Relaxed structures: Y2RuNi

One point defect at a time was put into Y2RuNi: Ni vacancy; Y vacancy; Ru vacancy. The perfect cell has 32 atoms. Its lattice was held, and the atoms relaxed.

A neutral Ni vacancy in Y2RuNi (Fm-3m), 32-atom cell, relaxed in r2SCAN:
{"group": "Fm-3m", "cell": {"a": 13.534}, "sites": [["Ni", "4b", 0, 0, 0.5], ["Ni", "24d", 0, 0.25, 0.25], ["Ru", "8c", 0.25, 0.25, 0.25], ["Ru", "24e", 0, 0, 0.252], ["Y", "32f", 0.1245, 0.1245, 0.1245], ["Y", "32f", 0.1253, 0.1253, 0.3747]]}

A neutral Ni vacancy in Y2RuNi (Fm-3m), 32-atom cell, relaxed in PBEsol:
{"group": "Fm-3m", "cell": {"a": 13.392}, "sites": [["Ni", "4b", 0, 0, 0.5], ["Ni", "24d", 0, 0.25, 0.25], ["Ru", "8c", 0.25, 0.25, 0.25], ["Ru", "24e", 0, 0, 0.2522], ["Y", "32f", 0.1245, 0.1245, 0.1245], ["Y", "32f", 0.1253, 0.1253, 0.3747]]}

A neutral Y vacancy in Y2RuNi (Fm-3m), 32-atom cell, relaxed in r2SCAN:
{"group": "F-43m", "cell": {"a": 13.534}, "sites": [["Ni", "16e", 0.124, 0.124, 0.624], ["Ni", "16e", 0.1294, 0.1294, 0.1294], ["Ru", "16e", 0.1246, 0.1246, 0.3754], ["Ru", "16e", 0.1284, 0.1284, 0.8716], ["Y", "4b", 0, 0, 0.5], ["Y", "4c", 0.25, 0.25, 0.25], ["Y", "4d", 0.25, 0.25, 0.75], ["Y", "24f", 0, 0, 0.2363], ["Y", "24g", 0.0008, 0.25, 0.75]]}

A neutral Y vacancy in Y2RuNi (Fm-3m), 32-atom cell, relaxed in PBEsol:
{"group": "F-43m", "cell": {"a": 13.392}, "sites": [["Ni", "16e", 0.1239, 0.1239, 0.6239], ["Ni", "16e", 0.1294, 0.1294, 0.1294], ["Ru", "16e", 0.1246, 0.1246, 0.3754], ["Ru", "16e", 0.1285, 0.1285, 0.8715], ["Y", "4b", 0, 0, 0.5], ["Y", "4c", 0.25, 0.25, 0.25], ["Y", "4d", 0.25, 0.25, 0.75], ["Y", "24f", 0, 0, 0.2366], ["Y", "24g", 0.0009, 0.25, 0.75]]}

A neutral Ru vacancy in Y2RuNi (Fm-3m), 32-atom cell, relaxed in r2SCAN:
{"group": "Fm-3m", "cell": {"a": 13.534}, "sites": [["Ni", "8c", 0.25, 0.25, 0.25], ["Ni", "24e", 0, 0, 0.2474], ["Ru", "4a", 0, 0, 0], ["Ru", "24d", 0, 0.25, 0.25], ["Y", "32f", 0.1251, 0.1251, 0.1251], ["Y", "32f", 0.1253, 0.1253, 0.3747]]}

A neutral Ru vacancy in Y2RuNi (Fm-3m), 32-atom cell, relaxed in PBEsol:
{"group": "Fm-3m", "cell": {"a": 13.392}, "sites": [["Ni", "8c", 0.25, 0.25, 0.25], ["Ni", "24e", 0, 0, 0.2474], ["Ru", "4a", 0, 0, 0], ["Ru", "24d", 0, 0.25, 0.25], ["Y", "32f", 0.125, 0.125, 0.375], ["Y", "32f", 0.1252, 0.1252, 0.1252]]}
